Relaxed structures: PbSnSeTe

Films of PbSnSeTe with (11-20) faces were cut to different thicknesses. Each has the bulk's composition, and bare surfaces. The in-plane lattice was held at the bulk's, and all atoms relaxed.

PbSnSeTe (R3m), relaxed in PBE (VASP):
{"group": "R3m", "cell": {"a": 4.463, "c": 21.958}, "sites": [["Pb", "3a", 0, 0, 0.0082], ["Se", "3a", 0, 0, 0.7498], ["Sn", "3a", 0, 0, 0.4969], ["Te", "3a", 0, 0, 0.2451]]}

The (11-20) surface of PbSnSeTe (R3m), 4.5 Å film, relaxed in PBE (VASP):
8
Lattice="7.7649 -0.0548 0 -2.5123 7.3084 0 0 0 15.2294" pbc="T T F"
Te 3.911 5.393 6.474
Sn 3.779 0.031 6.735
Pb -1.204 3.623 6.715
Se 1.393 1.833 6.777
Sn 2.523 3.685 8.494
Se 0.137 5.487 8.452
Pb -2.46 7.278 8.514
Te 5.167 1.739 8.756

The (11-20) surface of PbSnSeTe (R3m), 6.7 Å film, relaxed in PBE (VASP):
12
Lattice="7.7649 -0.0548 0 -2.5123 7.3084 0 0 0 17.4588" pbc="T T F"
Te 3.729 5.497 6.463
Pb -0.948 3.566 6.602
Se 1.201 1.975 6.708
Sn 1.478 7.093 6.67
Pb 0.034 0.039 8.729
Te 5.113 1.842 8.729
Sn 2.486 3.612 8.729
Se 0.059 5.502 8.729
Se 1.201 1.975 10.751
Sn 1.478 7.093 10.789
Pb -0.948 3.566 10.856
Te 3.729 5.497 10.996

The (11-20) surface of PbSnSeTe (R3m), 8.9 Å film, relaxed in PBE (VASP):
16
Lattice="7.7649 -0.0548 0 -2.5123 7.3084 0 0 0 19.6882" pbc="T T F"
Te 3.837 5.436 6.37
Se 1.334 1.886 6.581
Pb -1.071 3.631 6.594
Sn 1.311 7.208 6.679
Sn 2.547 3.616 8.386
Pb -2.434 7.287 8.408
Se 0.07 5.501 8.498
Te 5.14 1.813 8.591
Te 3.884 5.467 11.097
Se 1.326 1.847 11.191
Pb -1.178 3.633 11.28
Sn 1.291 7.27 11.302
Sn 2.567 3.553 13.009
Se 0.078 5.54 13.107
Pb -2.328 7.285 13.094
Te 5.093 1.782 13.318
